Relaxed structures: ZrSnS2Se2

Sheets with different numbers of (100) layers were taken from layered ZrSnS2Se2, stacked as in the bulk. Indices refer to the conventional cell of the ordered crystal (C2/m). Each sheet stands free in vacuum, and its atoms and in-plane lattice relaxed.

ZrSnS2Se2 (C2/m), relaxed in HSE06+D3 (VASP):
{"group": "C2/m", "cell": {"a": 13.924, "b": 3.714, "c": 6.553, "beta": 116.51}, "sites": [["S", "4i", 0.1131, 0.5, 0.9473], ["Se", "4i", 0.1277, 0, 0.4632], ["Sn", "2d", 0, 0.5, 0.5], ["Zr", "2a", 0, 0, 0]]}

ZrSnS2Se2 (C2/m), relaxed in LDA (SIESTA):
{"group": "C2/m", "cell": {"a": 13.174, "b": 3.699, "c": 6.567, "beta": 118.39}, "sites": [["S", "4i", 0.122, 0.5, 0.9589], ["Se", "4i", 0.1405, 0, 0.4674], ["Sn", "2d", 0, 0.5, 0.5], ["Zr", "2a", 0, 0, 0]]}

A sheet of ZrSnS2Se2 (C2/m), 1 layer, relaxed in HSE06+D3 (VASP):
6
Lattice="6.5578 0 0 0 3.7143 0 0 0 16.2691" pbc="T T F"
Se 4.315 0 6.54
S 1.047 1.857 6.723
Zr 0 0 8.135
Sn 3.279 1.857 8.135
S 5.511 1.857 9.546
Se 2.242 0 9.729

A sheet of ZrSnS2Se2 (C2/m), 1 layer, relaxed in rVV10 (our DFT code):
6
Lattice="6.7018 0 0 0 3.7636 0 0 0 16.2691" pbc="T T F"
Se 4.441 0 6.494
S 1.05 1.882 6.704
Zr 0 0 8.135
Sn 3.351 1.882 8.135
S 5.652 1.882 9.565
Se 2.261 0 9.775

A sheet of ZrSnS2Se2 (C2/m), 1 layer, relaxed in r2SCAN+D3(BJ) (our DFT code):
6
Lattice="6.5735 0 0 0 3.7269 0 0 0 16.2691" pbc="T T F"
Se 4.33 0 6.534
S 1.052 1.863 6.721
Zr 0 0 8.135
Sn 3.287 1.863 8.135
S 5.521 1.863 9.548
Se 2.244 0 9.735

A sheet of ZrSnS2Se2 (C2/m), 1 layer, relaxed in LDA (SIESTA):
6
Lattice="6.5318 0 0 0 3.6615 0 0 0 16.2691" pbc="T T F"
Se 4.354 0 6.498
S 1.034 1.831 6.709
Zr 0 0 8.135
Sn 3.266 1.831 8.135
S 5.498 1.831 9.56
Se 2.178 0 9.771

A sheet of ZrSnS2Se2 (C2/m), 2 layers, relaxed in HSE06+D3 (VASP):
12
Lattice="6.5544 0 0 0 3.7133 0 0 0 22.2067" pbc="T T F"
Se 4.317 0 6.377
S 1.038 1.857 6.571
Zr 6.547 0 7.994
Sn 3.268 1.857 7.96
S 5.498 1.857 9.392
Se 2.246 0 9.565
Se 1.236 1.857 12.642
S 4.539 0 12.815
Sn 0.214 0 14.246
Zr 3.49 1.857 14.213
S 2.445 0 15.636
Se 5.72 1.857 15.829

A sheet of ZrSnS2Se2 (C2/m), 2 layers, relaxed in rVV10 (our DFT code) (doubtful: the cells may differ in a second way, such as a distortion that only some of them made, so their differences needn't come from the stated change):
12
Lattice="6.7433 0 0 0 3.7728 0 0 0 22.2067" pbc="T T F"
Se 4.372 0 6.453
S 0.799 1.886 6.653
Sn 3.033 1.886 7.867
Zr 6.544 0 8.272
S 5.57 1.886 9.598
Se 2.211 0 9.664
Se 1.372 1.886 12.543
S 4.756 0 12.609
Zr 3.782 1.886 13.935
Sn 0.55 0 14.34
S 2.783 0 15.554
Se 5.954 1.886 15.754

A sheet of ZrSnS2Se2 (C2/m), 2 layers, relaxed in r2SCAN+D3(BJ) (our DFT code):
12
Lattice="6.5715 0 0 0 3.7273 0 0 0 22.2067" pbc="T T F"
Se 4.352 0 6.448
S 1.048 1.864 6.654
Sn 3.283 1.864 8.024
Zr 0.003 0 8.092
S 5.516 1.864 9.481
Se 2.268 0 9.648
Se 1.224 1.864 12.559
S 4.547 0 12.726
Zr 3.488 1.864 14.115
Sn 0.209 0 14.183
S 2.443 0 15.553
Se 5.711 1.864 15.758

A sheet of ZrSnS2Se2 (C2/m), 2 layers, relaxed in LDA (SIESTA):
12
Lattice="6.5429 0 0 0 3.6794 0 0 0 22.2067" pbc="T T F"
Se 4.379 0 6.545
S 1.027 1.84 6.788
Zr 6.533 0 8.215
Sn 3.279 1.84 8.159
S 5.504 1.84 9.629
Se 2.202 0 9.815
Se 1.275 1.84 12.392
S 4.515 0 12.578
Sn 0.197 0 14.048
Zr 3.486 1.84 13.992
S 2.449 0 15.418
Se 5.64 1.84 15.662

A sheet of ZrSnS2Se2 (C2/m), 3 layers, relaxed in HSE06+D3 (VASP):
18
Lattice="6.5549 0 0 0 3.714 0 0 0 28.1443" pbc="T T F"
Se 4.295 0 6.212
S 1.011 1.857 6.408
Zr 6.523 0 7.835
Sn 3.241 1.857 7.79
S 5.472 1.857 9.229
Se 2.225 0 9.399
Se 1.24 1.857 12.48
S 4.531 0 12.663
Sn 0.205 0 14.072
Zr 3.483 1.857 14.072
S 2.435 0 15.481
Se 5.725 1.857 15.664
Se 4.741 0 18.746
S 1.493 1.857 18.915
Zr 0.443 0 20.309
Sn 3.724 1.857 20.354
S 5.954 1.857 21.737
Se 2.67 0 21.932

A sheet of ZrSnS2Se2 (C2/m), 3 layers, relaxed in rVV10 (our DFT code) (doubtful: the cells may differ in a second way, such as a distortion that only some of them made, so their differences needn't come from the stated change):
18
Lattice="6.7349 0 0 0 3.7742 0 0 0 28.1443" pbc="T T F"
Se 4.377 0 6.418
S 0.796 1.887 6.626
Sn 3.034 1.887 7.829
Zr 6.534 0 8.249
Se 2.217 0 9.627
S 5.563 1.887 9.579
Se 1.307 1.887 12.434
S 4.633 0 12.65
Sn 0.211 0 14.072
Zr 3.578 1.887 14.072
S 2.524 0 15.495
Se 5.85 1.887 15.711
Se 4.94 0 18.517
S 1.593 1.887 18.565
Zr 0.623 0 19.896
Sn 4.122 1.887 20.315
S 6.361 1.887 21.518
Se 2.78 0 21.727

A sheet of ZrSnS2Se2 (C2/m), 3 layers, relaxed in r2SCAN+D3(BJ) (our DFT code):
18
Lattice="6.5686 0 0 0 3.7279 0 0 0 28.1443" pbc="T T F"
Se 4.294 0 6.369
S 0.985 1.864 6.581
Sn 3.216 1.864 7.939
Zr 6.51 0 8.026
S 5.448 1.864 9.406
Se 2.211 0 9.57
Se 1.245 1.864 12.473
S 4.542 0 12.659
Sn 0.206 0 14.072
Zr 3.49 1.864 14.072
S 2.438 0 15.485
Se 5.735 1.864 15.671
Se 4.769 0 18.574
S 1.531 1.864 18.738
Zr 0.47 0 20.118
Sn 3.764 1.864 20.206
S 5.995 1.864 21.564
Se 2.686 0 21.775

A sheet of ZrSnS2Se2 (C2/m), 3 layers, relaxed in LDA (SIESTA):
18
Lattice="6.5554 0 0 0 3.6887 0 0 0 28.1443" pbc="T T F"
Se 4.391 0 6.631
S 1.049 1.844 6.873
Zr -0.001 0 8.275
Sn 3.31 1.844 8.255
S 5.536 1.844 9.705
Se 2.208 0 9.89
Se 1.297 1.844 12.439
S 4.514 0 12.654
Sn 0.205 0 14.072
Zr 3.483 1.844 14.072
S 2.452 0 15.49
Se 5.669 1.844 15.705
Se 4.758 0 18.255
S 1.43 1.844 18.44
Zr 0.411 0 19.869
Sn 3.656 1.844 19.889
S 5.917 1.844 21.271
Se 2.575 0 21.513
